Relaxed structures: AlTlBi2

In AlTlBi2, every Bi atom was replaced by P or Sb. Each began in the structure of AlTlBi2, and the atoms and the lattice relaxed within its symmetry.

AlTlBi2 (I-42d), relaxed in MS-B86bl (VASP):
{"group": "I-42d", "cell": {"a": 6.658, "c": 13.271}, "sites": [["Al", "4a", 0, 0, 0], ["Bi", "8d", 0.2242, 0.75, 0.125], ["Tl", "4b", 0, 0, 0.5]]}

AlTlBi2 (I-42d), relaxed in HSE03 (our DFT code):
{"group": "I-42d", "cell": {"a": 6.633, "c": 13.216}, "sites": [["Al", "4a", 0, 0, 0], ["Bi", "8d", 0.2226, 0.75, 0.125], ["Tl", "4b", 0, 0, 0.5]]}

AlTlBi2 (I-42d), relaxed in LDA (CP2K):
{"group": "I-42d", "cell": {"a": 6.522, "c": 13.0}, "sites": [["Al", "4a", 0, 0, 0], ["Bi", "8d", 0.2227, 0.75, 0.125], ["Tl", "4b", 0, 0, 0.5]]}

AlTlP2 (I-42d), relaxed in r2SCAN (our DFT code):
{"group": "I-42d", "cell": {"a": 5.751, "c": 11.426}, "sites": [["Al", "4a", 0, 0, 0], ["P", "8d", 0.2144, 0.75, 0.125], ["Tl", "4b", 0, 0, 0.5]]}

AlTlP2 (I-42d), relaxed in PBEsol (our DFT code):
{"group": "I-42d", "cell": {"a": 5.726, "c": 11.408}, "sites": [["Al", "4a", 0, 0, 0], ["P", "8d", 0.2159, 0.75, 0.125], ["Tl", "4b", 0, 0, 0.5]]}

AlTlP2 (I-42d), relaxed in r2SCAN+SOC (our DFT code):
{"group": "I-42d", "cell": {"a": 5.737, "c": 11.413}, "sites": [["Al", "4a", 0, 0, 0], ["P", "8d", 0.2159, 0.75, 0.125], ["Tl", "4b", 0, 0, 0.5]]}

AlTlP2 (I-42d), relaxed in HSE06 (our DFT code):
{"group": "I-42d", "cell": {"a": 5.737, "c": 11.414}, "sites": [["Al", "4a", 0, 0, 0], ["P", "8d", 0.2164, 0.75, 0.125], ["Tl", "4b", 0, 0, 0.5]]}

AlTlP2 (I-42d), relaxed in HSE03 (our DFT code):
{"group": "I-42d", "cell": {"a": 5.744, "c": 11.426}, "sites": [["Al", "4a", 0, 0, 0], ["P", "8d", 0.216, 0.75, 0.125], ["Tl", "4b", 0, 0, 0.5]]}

AlTlSb2 (I-42d), relaxed in PBEsol (our DFT code):
{"group": "I-42d", "cell": {"a": 6.394, "c": 12.761}, "sites": [["Al", "4a", 0, 0, 0], ["Sb", "8d", 0.2229, 0.75, 0.125], ["Tl", "4b", 0, 0, 0.5]]}

AlTlSb2 (I-42d), relaxed in MS-B86bl (VASP):
{"group": "I-42d", "cell": {"a": 6.446, "c": 12.859}, "sites": [["Al", "4a", 0, 0, 0], ["Sb", "8d", 0.2253, 0.75, 0.125], ["Tl", "4b", 0, 0, 0.5]]}

AlTlSb2 (I-42d), relaxed in r2SCAN+SOC (our DFT code):
{"group": "I-42d", "cell": {"a": 6.413, "c": 12.785}, "sites": [["Al", "4a", 0, 0, 0], ["Sb", "8d", 0.2233, 0.75, 0.125], ["Tl", "4b", 0, 0, 0.5]]}

AlTlSb2 (I-42d), relaxed in HSE06 (our DFT code):
{"group": "I-42d", "cell": {"a": 6.409, "c": 12.78}, "sites": [["Al", "4a", 0, 0, 0], ["Sb", "8d", 0.2233, 0.75, 0.125], ["Tl", "4b", 0, 0, 0.5]]}

AlTlSb2 (I-42d), relaxed in HSE03 (our DFT code):
{"group": "I-42d", "cell": {"a": 6.421, "c": 12.802}, "sites": [["Al", "4a", 0, 0, 0], ["Sb", "8d", 0.2229, 0.75, 0.125], ["Tl", "4b", 0, 0, 0.5]]}

AlTlSb2 (I-42d), relaxed in LDA (CP2K):
{"group": "I-42d", "cell": {"a": 6.337, "c": 12.643}, "sites": [["Al", "4a", 0, 0, 0], ["Sb", "8d", 0.2224, 0.75, 0.125], ["Tl", "4b", 0, 0, 0.5]]}

AlTlSb2 (I-42d), held on the lattice of AlTlBi2, relaxed in r2SCAN (our DFT code):
{"group": "I-42d", "cell": {"a": 6.64, "c": 13.215}, "sites": [["Al", "4a", 0, 0, 0], ["Sb", "8d", 0.2207, 0.75, 0.125], ["Tl", "4b", 0, 0, 0.5]]}

AlTlSb2 (I-42d), held on the lattice of AlTlBi2, relaxed in PBEsol (our DFT code):
{"group": "I-42d", "cell": {"a": 6.603, "c": 13.166}, "sites": [["Al", "4a", 0, 0, 0], ["Sb", "8d", 0.2222, 0.75, 0.125], ["Tl", "4b", 0, 0, 0.5]]}

AlTlSb2 (I-42d), held on the lattice of AlTlBi2, relaxed in r2SCAN+SOC (our DFT code):
{"group": "I-42d", "cell": {"a": 6.67, "c": 13.219}, "sites": [["Al", "4a", 0, 0, 0], ["Sb", "8d", 0.2223, 0.75, 0.125], ["Tl", "4b", 0, 0, 0.5]]}

AlTlSb2 (I-42d), held on the lattice of AlTlBi2, relaxed in HSE06 (our DFT code):
{"group": "I-42d", "cell": {"a": 6.617, "c": 13.19}, "sites": [["Al", "4a", 0, 0, 0], ["Sb", "8d", 0.2226, 0.75, 0.125], ["Tl", "4b", 0, 0, 0.5]]}

AlTlSb2 (I-42d), held on the lattice of AlTlBi2, relaxed in HSE03 (our DFT code):
{"group": "I-42d", "cell": {"a": 6.632, "c": 13.217}, "sites": [["Al", "4a", 0, 0, 0], ["Sb", "8d", 0.2221, 0.75, 0.125], ["Tl", "4b", 0, 0, 0.5]]}
